Relaxed structures: Ta2NbN3

One point defect at a time was put into Ta2NbN3: N vacancy; Nb vacancy; Ta vacancy. The perfect cell has 24 atoms. Its lattice was held, and the atoms relaxed.

A neutral N vacancy in Ta2NbN3 (R32), 24-atom cell, relaxed in r2SCAN:
23
Lattice="2.942 5.0957 2.8815 -5.884 0 2.8815 2.942 -5.0957 2.8815" pbc="T T T"
Ta 1.479 -2.531 1.449
Nb -0.004 0.002 1.441
N 1.469 -4.229 2.891
N -2.948 -1.687 2.878
N 0.012 -1.707 2.886
N 2.929 -1.699 2.885
N -4.4 0.843 2.877
N -1.487 0.842 2.872
N 1.48 0.863 2.878
N 0.016 3.388 2.881
N 2.935 3.382 2.885
Ta 1.471 -2.553 4.331
Nb -1.483 -2.541 4.322
Ta -2.953 -0.015 4.314
Ta 0.005 -0.003 4.307
Nb 2.939 -0.006 4.324
Ta 1.473 2.532 4.327
Nb -1.467 2.553 4.321
N -0.006 -1.67 5.759
N 1.443 0.84 5.767
Ta -1.456 -2.542 7.199
Ta 0.005 -0.003 7.219
Ta 2.946 0.002 7.195

A neutral N vacancy in Ta2NbN3 (R32), 24-atom cell, relaxed in LDA:
23
Lattice="2.9112 5.0424 2.8477 -5.8224 0 2.8477 2.9112 -5.0424 2.8477" pbc="T T T"
Ta 1.462 -2.507 1.429
Nb -0.003 0.002 1.424
N -2.916 -1.671 2.844
N -4.354 0.832 2.845
N -1.469 0.835 2.845
N 1.463 0.853 2.844
N 0.011 3.355 2.848
N 1.454 -4.188 2.85
N 0.013 -1.687 2.851
N 2.9 -1.681 2.852
N 2.904 3.349 2.852
Nb -1.465 -2.516 4.272
Ta 1.456 -2.525 4.279
Ta -2.92 -0.012 4.266
Ta 0.006 -0.002 4.259
Nb 2.908 -0.002 4.274
Nb -1.455 2.525 4.269
Ta 1.455 2.507 4.276
N -0.004 -1.657 5.691
N 1.432 0.832 5.699
Ta -1.444 -2.514 7.115
Ta 0.005 -0.004 7.132
Ta 2.915 0.001 7.112

A neutral Ta vacancy in Ta2NbN3 (R32), 24-atom cell, spin-polarized, relaxed in r2SCAN:
{"group": "R3", "cell": {"a": 10.191, "c": 8.644}, "sites": [["N", "9b", 0.0008, 0.1746, 0.326], ["N", "9b", 0.0008, 0.1779, 0.6741], ["N", "9b", 0.0017, 0.6669, 0.3334], ["N", "9b", 0.1657, 0.0013, 0.9998], ["Nb", "3a", 0, 0, 0.8223], ["Nb", "9b", 0.1654, 0.3372, 0.1669], ["Ta", "3a", 0, 0, 0.1774], ["Ta", "9b", 0.004, 0.4978, 0.1657], ["Ta", "9b", 0.1659, 0.3336, 0.8341]]}

A neutral Ta vacancy in Ta2NbN3 (R32), 24-atom cell, spin-polarized, relaxed in LDA (doubtful):
{"group": "R3", "cell": {"a": 10.085, "c": 8.543}, "sites": [["N", "9b", 0.0004, 0.1779, 0.6738], ["N", "9b", 0.001, 0.1752, 0.3262], ["N", "9b", 0.0016, 0.667, 0.3334], ["N", "9b", 0.1652, 0.0011, 0.9998], ["Nb", "3a", 0, 0, 0.8221], ["Nb", "9b", 0.1665, 0.3382, 0.1669], ["Ta", "3a", 0, 0, 0.1774], ["Ta", "9b", 0.0051, 0.4991, 0.1659], ["Ta", "9b", 0.1657, 0.3335, 0.834]]}
